Relaxed structures: Ga5AlN6

One point defect at a time was put into Ga5AlN6: N vacancy (site 4 of 4); Ga vacancy (site 2 of 3); F interstitial. The perfect cell has 48 atoms. Its lattice was held, and the atoms relaxed.

Ga5AlN6 (Pmm2), relaxed in r2SCAN+D4:
{"group": "Pmm2", "cell": {"a": 3.155, "b": 9.467, "c": 4.46}, "sites": [["Al", "1d", 0.5, 0.5, 0.5002], ["Ga", "1a", 0, 0, 0.0004], ["Ga", "2g", 0, 0.3357, 0.9998], ["Ga", "2h", 0.5, 0.1682, 0.4999], ["N", "1b", 0, 0.5, 0.7357], ["N", "1c", 0.5, 0, 0.2518], ["N", "2g", 0, 0.1676, 0.7518], ["N", "2h", 0.5, 0.3381, 0.2544]]}

A neutral N vacancy (site 4 of 4) in Ga5AlN6 (Pmm2), 48-atom cell, spin-polarized, relaxed in r2SCAN:
{"group": "Amm2", "cell": {"a": 9.502, "b": 12.659, "c": 8.951}, "sites": [["Al", "2b", 0.5, 0, 0.3748], ["Al", "2b", 0.5, 0, 0.8739], ["Al", "4e", 0.5, 0.2499, 0.3754], ["Ga", "4c", 0.1669, 0, 0.8839], ["Ga", "4c", 0.1675, 0, 0.3743], ["Ga", "4d", 0, 0.1224, 0.1164], ["Ga", "4d", 0, 0.1242, 0.6261], ["Ga", "8f", 0.1676, 0.2495, 0.3743], ["Ga", "8f", 0.3351, 0.1244, 0.6255], ["Ga", "8f", 0.3359, 0.1253, 0.1251], ["N", "2a", 0, 0, 0.499], ["N", "4c", 0.3377, 0, 0.4973], ["N", "4c", 0.3412, 0, 0.9995], ["N", "4d", 0, 0.2487, 0.4983], ["N", "4e", 0.5, 0.1251, 0.757], ["N", "4e", 0.5, 0.1253, 0.2576], ["N", "8f", 0.1661, 0.1243, 0.2466], ["N", "8f", 0.1668, 0.1238, 0.7513], ["N", "8f", 0.3376, 0.2494, 0.4977]]}

A neutral N vacancy (site 4 of 4) in Ga5AlN6 (Pmm2), 48-atom cell, spin-polarized, relaxed in PBEsol:
{"group": "Amm2", "cell": {"a": 9.501, "b": 12.669, "c": 8.95}, "sites": [["Al", "2b", 0.5, 0, 0.3746], ["Al", "2b", 0.5, 0, 0.8737], ["Al", "4e", 0.5, 0.2499, 0.3752], ["Ga", "4c", 0.1673, 0, 0.8816], ["Ga", "4c", 0.1679, 0, 0.3748], ["Ga", "4d", 0, 0.1212, 0.1193], ["Ga", "4d", 0, 0.1249, 0.6255], ["Ga", "8f", 0.1677, 0.2498, 0.3743], ["Ga", "8f", 0.3354, 0.1245, 0.6254], ["Ga", "8f", 0.336, 0.1253, 0.1249], ["N", "2a", 0, 0, 0.4991], ["N", "4c", 0.3376, 0, 0.4977], ["N", "4c", 0.3403, 0, 0.9992], ["N", "4d", 0, 0.2491, 0.9987], ["N", "4e", 0.5, 0.1252, 0.7568], ["N", "4e", 0.5, 0.1253, 0.2572], ["N", "8f", 0.1664, 0.1242, 0.2471], ["N", "8f", 0.1667, 0.124, 0.7508], ["N", "8f", 0.3373, 0.2494, 0.4978]]}

A neutral N vacancy (site 4 of 4) in Ga5AlN6 (Pmm2), 48-atom cell, spin-polarized, relaxed in r2SCAN+D4:
{"group": "Amm2", "cell": {"a": 9.467, "b": 12.622, "c": 8.92}, "sites": [["Al", "2b", 0.5, 0, 0.3748], ["Al", "2b", 0.5, 0, 0.874], ["Al", "4e", 0.5, 0.2498, 0.3754], ["Ga", "4c", 0.1658, 0, 0.8848], ["Ga", "4c", 0.1674, 0, 0.374], ["Ga", "4d", 0, 0.1225, 0.1152], ["Ga", "4d", 0, 0.124, 0.6262], ["Ga", "8f", 0.1675, 0.2493, 0.3741], ["Ga", "8f", 0.335, 0.1243, 0.6258], ["Ga", "8f", 0.3359, 0.1254, 0.125], ["N", "2a", 0, 0, 0.499], ["N", "4c", 0.3376, 0, 0.4973], ["N", "4c", 0.3408, 0, 0.9995], ["N", "4d", 0, 0.248, 0.4982], ["N", "4e", 0.5, 0.1251, 0.7571], ["N", "4e", 0.5, 0.1253, 0.2575], ["N", "8f", 0.1659, 0.1242, 0.2462], ["N", "8f", 0.1666, 0.1237, 0.7518], ["N", "8f", 0.3375, 0.2492, 0.4978]]}

A neutral Ga vacancy (site 2 of 3) in Ga5AlN6 (Pmm2), 48-atom cell, spin-polarized, relaxed in r2SCAN:
47
Lattice="-6.3293 0 -4.4753 6.3293 0 -4.4753 0 -9.5016 0" pbc="T T T"
N -1.583 -6.28 -7.814
N -1.577 -3.212 -7.808
N 1.582 -3.217 -7.808
N -1.586 -0.006 -7.825
Ga -1.572 -7.9 -6.746
Al -1.574 -4.748 -6.71
Al 1.582 -4.749 -6.686
Ga -1.574 -1.6 -6.713
Ga 1.582 -1.61 -6.689
N -3.156 -4.745 -5.663
N -3.16 -7.909 -5.6
N 0.001 -4.743 -5.648
N 3.163 -4.743 -5.648
N -3.157 -1.595 -5.589
N 0.001 -1.6 -5.578
N 3.163 -1.6 -5.578
N -0.137 -7.908 -5.485
N 3.301 -7.908 -5.485
Ga -3.14 -9.486 -4.485
Ga 6.305 -9.486 -4.485
Ga -3.149 -6.325 -4.484
Ga 0.017 -6.296 -4.474
Ga 3.147 -6.296 -4.474
Ga 6.314 -6.325 -4.484
Ga -6.326 -3.191 -4.474
Ga -3.167 -3.191 -4.474
Ga -0.003 -3.19 -4.462
Ga 3.167 -3.19 -4.462
Ga 0.02 -0.015 -4.474
Ga 3.145 -0.015 -4.474
N -4.747 -6.135 -3.454
N -4.747 -0.169 -3.468
N -1.578 -0.006 -3.35
N -1.582 -6.28 -3.338
N 1.582 -6.282 -3.327
N -1.588 -3.212 -3.332
N 1.582 -3.212 -3.328
N 1.582 -0.007 -3.339
Ga -1.593 -7.9 -2.27
Ga 1.582 -7.903 -2.243
Al -1.59 -4.748 -2.234
Al 1.582 -4.749 -2.226
Ga -1.59 -1.6 -2.237
Ga 1.582 -1.6 -2.227
N -0.009 -4.745 -1.188
N -0.005 -7.909 -1.125
N -0.008 -1.595 -1.113

A neutral Ga vacancy (site 2 of 3) in Ga5AlN6 (Pmm2), 48-atom cell, spin-polarized, relaxed in PBEsol:
47
Lattice="-6.3346 0 -4.4748 6.3346 0 -4.4748 0 -9.5012 0" pbc="T T T"
N -1.582 -6.284 -7.814
N -1.578 -3.209 -7.808
N 1.584 -3.216 -7.81
N -1.586 -0.006 -7.824
Ga -1.57 -7.901 -6.74
Al 1.584 -4.753 -6.686
Al -1.574 -4.749 -6.709
Ga -1.575 -1.599 -6.712
Ga 1.584 -1.601 -6.693
N -3.158 -4.744 -5.661
N -3.165 -7.909 -5.599
N 0.001 -4.744 -5.643
N 3.166 -4.744 -5.643
N -3.16 -1.596 -5.59
N 0.002 -1.6 -5.578
N 3.165 -1.6 -5.578
N -0.137 -7.908 -5.486
N 3.304 -7.908 -5.486
Ga -3.151 -9.485 -4.478
Ga 6.319 -9.485 -4.478
Ga -3.157 -6.326 -4.481
Ga 0.015 -6.302 -4.476
Ga 3.152 -6.302 -4.476
Ga 6.325 -6.326 -4.481
Ga -6.331 -3.191 -4.474
Ga -3.171 -3.191 -4.474
Ga -0.002 -3.189 -4.463
Ga 3.17 -3.189 -4.463
Ga 0.018 -0.01 -4.477
Ga 3.149 -0.01 -4.477
N -4.751 -6.137 -3.455
N -4.751 -0.161 -3.462
N -1.585 -6.284 -3.339
N 1.584 -6.285 -3.329
N -1.589 -3.209 -3.333
N 1.584 -3.209 -3.33
N -1.581 -0.006 -3.35
N 1.584 -0.008 -3.341
Ga -1.597 -7.901 -2.265
Ga 1.584 -7.904 -2.246
Al -1.593 -4.749 -2.234
Al 1.584 -4.75 -2.226
Ga -1.593 -1.599 -2.237
Ga 1.584 -1.599 -2.228
N -0.009 -4.744 -1.186
N -0.002 -7.909 -1.125
N -0.008 -1.596 -1.115

A neutral Ga vacancy (site 2 of 3) in Ga5AlN6 (Pmm2), 48-atom cell, spin-polarized, relaxed in r2SCAN+D4:
47
Lattice="-6.3108 0 -4.46 6.3108 0 -4.46 0 -9.4671 0" pbc="T T T"
N -1.58 -6.258 -7.789
N -1.573 -3.2 -7.78
N 1.578 -3.206 -7.781
Ga -1.566 -7.871 -6.724
Al -1.571 -4.732 -6.686
Al 1.578 -4.734 -6.663
Ga -1.571 -1.593 -6.689
Ga 1.578 -1.602 -6.666
N -3.149 -7.88 -5.582
N -3.148 -4.729 -5.642
N 0.001 -4.726 -5.629
N 3.155 -4.726 -5.629
N -3.149 -1.589 -5.567
N 0.001 -1.595 -5.559
N 3.155 -1.595 -5.559
N -0.128 -7.879 -5.474
N 3.283 -7.879 -5.474
Ga -3.132 -9.45 -4.467
Ga 6.287 -9.45 -4.467
Ga -3.141 -6.303 -4.467
Ga 0.019 -6.273 -4.461
Ga 3.136 -6.273 -4.461
Ga 6.296 -6.303 -4.467
Ga -6.308 -3.18 -4.458
Ga -3.158 -3.18 -4.458
Ga 0.022 -0.014 -4.461
Ga 3.133 -0.014 -4.461
Ga -0.003 -3.179 -4.447
Ga 3.158 -3.179 -4.447
N -4.733 -6.124 -3.435
N -4.733 -0.159 -3.45
N -1.575 -6.258 -3.329
N 1.578 -6.259 -3.316
N -1.582 -3.2 -3.32
N 1.578 -3.2 -3.317
N -1.571 -0.006 -3.34
N 1.578 -0.007 -3.327
N 4.727 -0.006 -3.34
Ga -1.589 -7.871 -2.264
Ga 1.578 -7.874 -2.235
Al -1.584 -4.732 -2.226
Al 1.578 -4.732 -2.217
Ga -1.584 -1.593 -2.229
Ga 1.578 -1.594 -2.218
N -0.008 -4.729 -1.182
N -0.006 -7.88 -1.122
N -0.007 -1.589 -1.107

A neutral F interstitial in Ga5AlN6 (Pmm2), 48-atom cell, relaxed in r2SCAN:
{"group": "Amm2", "cell": {"a": 9.502, "b": 12.659, "c": 8.951}, "sites": [["Al", "4d", 0, 0.1208, 0.2508], ["Al", "4d", 0, 0.1261, 0.7482], ["F", "2a", 0, 0, 0.3644], ["Ga", "2b", 0.5, 0, 0.4978], ["Ga", "2b", 0.5, 0, 0.9974], ["Ga", "4c", 0.1652, 0, 0.9918], ["Ga", "4c", 0.1673, 0, 0.5003], ["Ga", "4e", 0.5, 0.2494, 0.4961], ["Ga", "8f", 0.1655, 0.2478, 0.9995], ["Ga", "8f", 0.3326, 0.126, 0.7474], ["Ga", "8f", 0.3334, 0.1255, 0.2476], ["N", "2a", 0, 0, 0.1107], ["N", "2a", 0, 0, 0.6379], ["N", "4c", 0.3321, 0, 0.1207], ["N", "4c", 0.3351, 0, 0.624], ["N", "4d", 0, 0.248, 0.1306], ["N", "4e", 0.5, 0.1241, 0.3717], ["N", "4e", 0.5, 0.1253, 0.8719], ["N", "8f", 0.164, 0.1257, 0.8683], ["N", "8f", 0.1713, 0.1311, 0.3723], ["N", "8f", 0.3348, 0.2496, 0.1214]]}

A neutral F interstitial in Ga5AlN6 (Pmm2), 48-atom cell, relaxed in PBEsol:
{"group": "Amm2", "cell": {"a": 9.501, "b": 12.669, "c": 8.95}, "sites": [["Al", "4d", 0, 0.1212, 0.2502], ["Al", "4d", 0, 0.1261, 0.7482], ["F", "2a", 0, 0, 0.3639], ["Ga", "2b", 0.5, 0, 0.4979], ["Ga", "2b", 0.5, 0, 0.9974], ["Ga", "4c", 0.1654, 0, 0.9916], ["Ga", "4c", 0.1678, 0, 0.5008], ["Ga", "4e", 0.5, 0.2494, 0.4961], ["Ga", "8f", 0.1657, 0.2479, 0.9995], ["Ga", "8f", 0.3328, 0.1261, 0.7475], ["Ga", "8f", 0.3334, 0.1254, 0.2475], ["N", "2a", 0, 0, 0.1102], ["N", "2a", 0, 0, 0.6375], ["N", "4c", 0.3321, 0, 0.1207], ["N", "4c", 0.3354, 0, 0.6245], ["N", "4d", 0, 0.2481, 0.1302], ["N", "4e", 0.5, 0.1241, 0.3718], ["N", "4e", 0.5, 0.1253, 0.8721], ["N", "8f", 0.1643, 0.1258, 0.8684], ["N", "8f", 0.1714, 0.1309, 0.3725], ["N", "8f", 0.3349, 0.2496, 0.1215]]}

A neutral F interstitial in Ga5AlN6 (Pmm2), 48-atom cell, relaxed in r2SCAN+D4:
{"group": "Amm2", "cell": {"a": 9.467, "b": 12.622, "c": 8.92}, "sites": [["Al", "4d", 0, 0.1209, 0.2507], ["Al", "4d", 0, 0.1261, 0.7483], ["F", "2a", 0, 0, 0.3645], ["Ga", "2b", 0.5, 0, 0.4978], ["Ga", "2b", 0.5, 0, 0.9973], ["Ga", "4c", 0.1653, 0, 0.9917], ["Ga", "4c", 0.1674, 0, 0.5004], ["Ga", "4e", 0.5, 0.2494, 0.496], ["Ga", "8f", 0.1655, 0.2478, 0.9996], ["Ga", "8f", 0.3326, 0.126, 0.7474], ["Ga", "8f", 0.3334, 0.1255, 0.2475], ["N", "2a", 0, 0, 0.1106], ["N", "2a", 0, 0, 0.638], ["N", "4c", 0.3321, 0, 0.1206], ["N", "4c", 0.3351, 0, 0.6241], ["N", "4d", 0, 0.248, 0.1307], ["N", "4e", 0.5, 0.1241, 0.3717], ["N", "4e", 0.5, 0.1253, 0.8719], ["N", "8f", 0.164, 0.1257, 0.8683], ["N", "8f", 0.1714, 0.1311, 0.3723], ["N", "8f", 0.3348, 0.2496, 0.1214]]}
